Relaxed structures: ZnGeO3

In ZnGeO3, every Zn atom was replaced by Cd, Sn or Hg. Each began in the structure of ZnGeO3, and the atoms and the lattice relaxed within its symmetry.

ZnGeO3 (R3c), relaxed in BEEF-vdW (VASP):
{"group": "R3c", "cell": {"a": 5.111, "c": 13.295}, "sites": [["Ge", "6a", 0, 0, 0.2245], ["O", "18b", 0.0536, 0.3458, 0.2959], ["Zn", "6a", 0, 0, 0.4998]]}

ZnGeO3 (R3c), relaxed in PBE0 (VASP):
{"group": "R3c", "cell": {"a": 5.018, "c": 13.056}, "sites": [["Ge", "6a", 0, 0, 0.2234], ["O", "18b", 0.056, 0.3445, 0.2964], ["Zn", "6a", 0, 0, 0.4996]]}

ZnGeO3 (R3c), relaxed in WC (SIESTA):
{"group": "R3c", "cell": {"a": 5.07, "c": 13.127}, "sites": [["Ge", "6a", 0, 0, 0.2259], ["O", "18b", 0.0521, 0.3504, 0.2948], ["Zn", "6a", 0, 0, 0.0017]]}

CdGeO3 (R-3c), relaxed in BEEF-vdW (VASP):
{"group": "R-3c", "cell": {"a": 5.363, "c": 13.144}, "sites": [["Cd", "6a", 0, 0, 0.25], ["Ge", "6b", 0, 0, 0], ["O", "18e", 0, 0.4154, 0.75]]}

CdGeO3 (R-3c), relaxed in WC (SIESTA):
{"group": "R-3c", "cell": {"a": 5.325, "c": 12.945}, "sites": [["Cd", "6a", 0, 0, 0.25], ["Ge", "6b", 0, 0, 0], ["O", "18e", 0, 0.4108, 0.75]]}

SnGeO3 (R3m), unstable to distortion according to a learned potential, relaxed in r2SCAN (VASP):
{"group": "R3m", "cell": {"a": 5.451, "c": 6.711}, "sites": [["Ge", "3a", 0, 0, 0.5403], ["O", "9b", 0.1741, 0.3482, 0.4116], ["Sn", "3a", 0, 0, 0.0008]]}

SnGeO3 (R3m), unstable to distortion according to a learned potential, relaxed in PBEsol (VASP):
{"group": "R3m", "cell": {"a": 5.439, "c": 6.7}, "sites": [["Ge", "3a", 0, 0, 0.541], ["O", "9b", 0.174, 0.348, 0.4097], ["Sn", "3a", 0, 0, 0.0056]]}

SnGeO3 (R3m), unstable to distortion according to a learned potential, relaxed in BEEF-vdW (VASP):
{"group": "R3m", "cell": {"a": 5.57, "c": 6.918}, "sites": [["Ge", "3a", 0, 0, 0.5319], ["O", "9b", 0.1734, 0.3467, 0.4158], ["Sn", "3a", 0, 0, 0.9963]]}

SnGeO3 (R3m), unstable to distortion according to a learned potential, relaxed in WC (SIESTA):
{"group": "R3m", "cell": {"a": 5.479, "c": 6.761}, "sites": [["Ge", "3a", 0, 0, 0.5394], ["O", "9b", 0.1744, 0.3488, 0.4087], ["Sn", "3a", 0, 0, 0.0102]]}

HgGeO3 (R-3c), relaxed in BEEF-vdW (VASP):
{"group": "R-3c", "cell": {"a": 5.414, "c": 13.394}, "sites": [["Ge", "6b", 0, 0, 0], ["Hg", "6a", 0, 0, 0.25], ["O", "18e", 0, 0.4201, 0.75]]}

HgGeO3 (R-3c), relaxed in PBE0 (VASP):
{"group": "R-3c", "cell": {"a": 5.292, "c": 13.146}, "sites": [["Ge", "6b", 0, 0, 0], ["Hg", "6a", 0, 0, 0.25], ["O", "18e", 0, 0.421, 0.75]]}

HgGeO3 (R-3c), relaxed in WC (SIESTA):
{"group": "R-3c", "cell": {"a": 5.364, "c": 13.1}, "sites": [["Ge", "6b", 0, 0, 0], ["Hg", "6a", 0, 0, 0.25], ["O", "18e", 0, 0.4154, 0.75]]}

SnGeO3 (R3m), held on the lattice of ZnGeO3, relaxed in r2SCAN (VASP):
{"group": "R3m", "cell": {"a": 5.026, "c": 6.533}, "sites": [["Ge", "3a", 0, 0, 0.5513], ["O", "9b", 0.1709, 0.3419, 0.399], ["Sn", "3a", 0, 0, 0.0275]]}

SnGeO3 (R3m), held on the lattice of ZnGeO3, relaxed in PBEsol (VASP):
{"group": "R3m", "cell": {"a": 5.035, "c": 6.546}, "sites": [["Ge", "3a", 0, 0, 0.5523], ["O", "9b", 0.1697, 0.3393, 0.3956], ["Sn", "3a", 0, 0, 0.0368]]}

SnGeO3 (R3m), held on the lattice of ZnGeO3, relaxed in BEEF-vdW (VASP):
{"group": "R3m", "cell": {"a": 5.112, "c": 6.647}, "sites": [["Ge", "3a", 0, 0, 0.552], ["O", "9b", 0.1696, 0.3392, 0.3958], ["Sn", "3a", 0, 0, 0.0364]]}

SnGeO3 (R3m), held on the lattice of ZnGeO3, relaxed in WC (SIESTA):
{"group": "R3m", "cell": {"a": 5.07, "c": 6.564}, "sites": [["Ge", "3a", 0, 0, 0.5538], ["O", "9b", 0.1678, 0.3357, 0.3909], ["Sn", "3a", 0, 0, 0.0492]]}
